Crystal record: Ba2La2NaAgS6 (Amm2)

Ba2La2NaAgS6 was built from BaLaAgS3 (Cmcm) by replacing 50% of the Ag by Na in an ordered pattern.

Method
The geometry is from HSE06 (our DFT code, 420 eV cutoff) under symmetry constraints. Values from r2SCAN (our DFT code) and the machine-learned potential PET-OMat-S follow a separate relaxation.

Computing times, on virtual CPUs of a shared AMD EPYC server
Method | k-points | One run
HSE06 (our DFT code) | 6×6×2 | 73 s on 4 CPUs
r2SCAN (our DFT code) | 6×6×2 | 1.7 min on 1 CPU
mBJ (VASP) | 6×6×2 | not given
PBE0 (our DFT code) | 5×5×2 | 2.7 min on 2 CPUs
PET-OMat-S | n/a | under 1 s on 1 CPU
One run is the wall time to compute the 12-atom cell from scratch, at fixed geometry with those k-points, plus any analysis of its bands, orbitals and charges, which differs between methods. Semilocal runs correct the energies, forces and stresses of PBE0 (our DFT code) for a coarse k-mesh, and a single run's time leaves them out.

The formation energy's elemental references include the S8 molecule.

Structure
The crystal is orthorhombic (Amm2). Its primitive cell in POSCAR format:
Ba2La2NaAgS6
1.0
0 2.149 -6.9254
0 2.149 6.9254
10.8453 0 0
S Na Ag Ba La
6 1 1 2 2
Direct
0.9167 0.0833 0.25
0.0817 0.9183 0.75
0.6352 0.3648 0.0585
0.3668 0.6332 0.9363
0.3668 0.6332 0.5637
0.6352 0.3648 0.4415
0.5218 0.4782 0.25
0.4753 0.5247 0.75
0.2514 0.7486 0.25
0.7476 0.2524 0.75
0.0009 0.9991 0.9951
0.0009 0.9991 0.5049

Properties
Band gap (eV): HSE06 gives 2.84, r2SCAN gives 2.34
Formation energy (eV/atom): HSE06 gives −1.943, r2SCAN gives −2.045, PET-OMat-S gives −1.752
Volume per atom (Å³): HSE06 gives 26.90, r2SCAN gives 26.95, PET-OMat-S gives 27.26
Harmonic-mean electron mass (m_e): r2SCAN gives 0.718
Harmonic-mean hole mass (m_e): r2SCAN gives 2.51

In HSE06 the gap is indirect. Local-orbital BLYP in the program SIESTA disagrees on the harmonic-mean hole mass, giving 0.82 m_e. AM05 in the program VASP disagrees on the harmonic-mean hole mass, giving 0.82 m_e.

Stability
At 0 K, HSE06 finds no imaginary vibration at the zone centre, though PBEsol in our DFT code finds almost no stiffness against one strain.